Relaxed structures: LaRu2Al2B

In LaRu2Al2B, every Al atom was replaced by Si or In. Each began in the structure of LaRu2Al2B, and the atoms and the lattice relaxed within its symmetry.

LaRu2Al2B (P4/mmm), relaxed in BEEF-vdW (VASP):
{"group": "P4/mmm", "cell": {"a": 4.237, "c": 5.673}, "sites": [["Al", "2h", 0.5, 0.5, 0.2448], ["B", "1b", 0, 0, 0.5], ["La", "1a", 0, 0, 0], ["Ru", "2e", 0, 0.5, 0.5]]}

LaRu2Al2B (P4/mmm), relaxed in SCAN (VASP):
{"group": "P4/mmm", "cell": {"a": 4.195, "c": 5.645}, "sites": [["Al", "2h", 0.5, 0.5, 0.2498], ["B", "1b", 0, 0, 0.5], ["La", "1a", 0, 0, 0], ["Ru", "2e", 0, 0.5, 0.5]]}

LaRu2Al2B (P4/mmm), relaxed in HISS (our DFT code):
{"group": "P4/mmm", "cell": {"a": 4.19, "c": 5.637}, "sites": [["Al", "2h", 0.5, 0.5, 0.2532], ["B", "1b", 0, 0, 0.5], ["La", "1a", 0, 0, 0], ["Ru", "2e", 0, 0.5, 0.5]]}

LaRu2Al2B (P4/mmm), relaxed in HSE06 (our DFT code):
{"group": "P4/mmm", "cell": {"a": 4.197, "c": 5.649}, "sites": [["Al", "2h", 0.5, 0.5, 0.2509], ["B", "1b", 0, 0, 0.5], ["La", "1a", 0, 0, 0], ["Ru", "2e", 0, 0.5, 0.5]]}

LaRu2Al2B (P4/mmm), relaxed in optB88-vdW (SIESTA):
{"group": "P4/mmm", "cell": {"a": 4.248, "c": 5.678}, "sites": [["Al", "2h", 0.5, 0.5, 0.2436], ["B", "1b", 0, 0, 0.5], ["La", "1a", 0, 0, 0], ["Ru", "2e", 0, 0.5, 0.5]]}

LaRu2Si2B (P4/mmm), relaxed in PBEsol (our DFT code):
{"group": "P4/mmm", "cell": {"a": 4.118, "c": 5.412}, "sites": [["B", "1b", 0, 0, 0.5], ["La", "1a", 0, 0, 0], ["Ru", "2e", 0, 0.5, 0.5], ["Si", "2h", 0.5, 0.5, 0.227]]}

LaRu2Si2B (P4/mmm), relaxed in BEEF-vdW (VASP):
{"group": "P4/mmm", "cell": {"a": 4.166, "c": 5.459}, "sites": [["B", "1b", 0, 0, 0.5], ["La", "1a", 0, 0, 0], ["Ru", "2e", 0, 0.5, 0.5], ["Si", "2h", 0.5, 0.5, 0.2251]]}

LaRu2Si2B (P4/mmm), relaxed in SCAN (VASP):
{"group": "P4/mmm", "cell": {"a": 4.128, "c": 5.431}, "sites": [["B", "1b", 0, 0, 0.5], ["La", "1a", 0, 0, 0], ["Ru", "2e", 0, 0.5, 0.5], ["Si", "2h", 0.5, 0.5, 0.2298]]}

LaRu2Si2B (P4/mmm), relaxed in HISS (our DFT code):
{"group": "P4/mmm", "cell": {"a": 4.108, "c": 5.428}, "sites": [["B", "1b", 0, 0, 0.5], ["La", "1a", 0, 0, 0], ["Ru", "2e", 0, 0.5, 0.5], ["Si", "2h", 0.5, 0.5, 0.2318]]}

LaRu2Si2B (P4/mmm), relaxed in HSE06 (our DFT code):
{"group": "P4/mmm", "cell": {"a": 4.118, "c": 5.44}, "sites": [["B", "1b", 0, 0, 0.5], ["La", "1a", 0, 0, 0], ["Ru", "2e", 0, 0.5, 0.5], ["Si", "2h", 0.5, 0.5, 0.2299]]}

LaRu2Si2B (P4/mmm), relaxed in optB88-vdW (SIESTA):
{"group": "P4/mmm", "cell": {"a": 4.183, "c": 5.488}, "sites": [["B", "1b", 0, 0, 0.5], ["La", "1a", 0, 0, 0], ["Ru", "2e", 0, 0.5, 0.5], ["Si", "2h", 0.5, 0.5, 0.2246]]}

LaRu2In2B (P4/mmm), relaxed in SCAN (VASP):
{"group": "P4/mmm", "cell": {"a": 4.29, "c": 6.022}, "sites": [["B", "1b", 0, 0, 0.5], ["In", "2h", 0.5, 0.5, 0.2327], ["La", "1a", 0, 0, 0], ["Ru", "2e", 0, 0.5, 0.5]]}

LaRu2In2B (P4/mmm), relaxed in HISS (our DFT code):
{"group": "P4/mmm", "cell": {"a": 4.288, "c": 5.999}, "sites": [["B", "1b", 0, 0, 0.5], ["In", "2h", 0.5, 0.5, 0.2363], ["La", "1a", 0, 0, 0], ["Ru", "2e", 0, 0.5, 0.5]]}

LaRu2In2B (P4/mmm), relaxed in HSE06 (our DFT code):
{"group": "P4/mmm", "cell": {"a": 4.294, "c": 6.029}, "sites": [["B", "1b", 0, 0, 0.5], ["In", "2h", 0.5, 0.5, 0.2352], ["La", "1a", 0, 0, 0], ["Ru", "2e", 0, 0.5, 0.5]]}

LaRu2In2B (P4/mmm), relaxed in optB88-vdW (SIESTA):
{"group": "P4/mmm", "cell": {"a": 4.342, "c": 6.092}, "sites": [["B", "1b", 0, 0, 0.5], ["In", "2h", 0.5, 0.5, 0.2312], ["La", "1a", 0, 0, 0], ["Ru", "2e", 0, 0.5, 0.5]]}

LaRu2Si2B (P4/mmm), held on the lattice of LaRu2Al2B, relaxed in r2SCAN (our DFT code):
{"group": "P4/mmm", "cell": {"a": 4.212, "c": 5.68}, "sites": [["B", "1b", 0, 0, 0.5], ["La", "1a", 0, 0, 0], ["Ru", "2e", 0, 0.5, 0.5], ["Si", "2h", 0.5, 0.5, 0.2355]]}

LaRu2Si2B (P4/mmm), held on the lattice of LaRu2Al2B, relaxed in PBEsol (our DFT code):
{"group": "P4/mmm", "cell": {"a": 4.185, "c": 5.624}, "sites": [["B", "1b", 0, 0, 0.5], ["La", "1a", 0, 0, 0], ["Ru", "2e", 0, 0.5, 0.5], ["Si", "2h", 0.5, 0.5, 0.2326]]}

LaRu2Si2B (P4/mmm), held on the lattice of LaRu2Al2B, relaxed in BEEF-vdW (VASP):
{"group": "P4/mmm", "cell": {"a": 4.237, "c": 5.673}, "sites": [["B", "1b", 0, 0, 0.5], ["La", "1a", 0, 0, 0], ["Ru", "2e", 0, 0.5, 0.5], ["Si", "2h", 0.5, 0.5, 0.2302]]}

LaRu2Si2B (P4/mmm), held on the lattice of LaRu2Al2B, relaxed in SCAN (VASP):
{"group": "P4/mmm", "cell": {"a": 4.195, "c": 5.646}, "sites": [["B", "1b", 0, 0, 0.5], ["La", "1a", 0, 0, 0], ["Ru", "2e", 0, 0.5, 0.5], ["Si", "2h", 0.5, 0.5, 0.2376]]}

LaRu2Si2B (P4/mmm), held on the lattice of LaRu2Al2B, relaxed in HISS (our DFT code):
{"group": "P4/mmm", "cell": {"a": 4.19, "c": 5.637}, "sites": [["B", "1b", 0, 0, 0.5], ["La", "1a", 0, 0, 0], ["Ru", "2e", 0, 0.5, 0.5], ["Si", "2h", 0.5, 0.5, 0.2397]]}

LaRu2Si2B (P4/mmm), held on the lattice of LaRu2Al2B, relaxed in HSE06 (our DFT code):
{"group": "P4/mmm", "cell": {"a": 4.197, "c": 5.65}, "sites": [["B", "1b", 0, 0, 0.5], ["La", "1a", 0, 0, 0], ["Ru", "2e", 0, 0.5, 0.5], ["Si", "2h", 0.5, 0.5, 0.2371]]}

LaRu2Si2B (P4/mmm), held on the lattice of LaRu2Al2B, relaxed in optB88-vdW (SIESTA):
{"group": "P4/mmm", "cell": {"a": 4.248, "c": 5.678}, "sites": [["B", "1b", 0, 0, 0.5], ["La", "1a", 0, 0, 0], ["Ru", "2e", 0, 0.5, 0.5], ["Si", "2h", 0.5, 0.5, 0.2283]]}
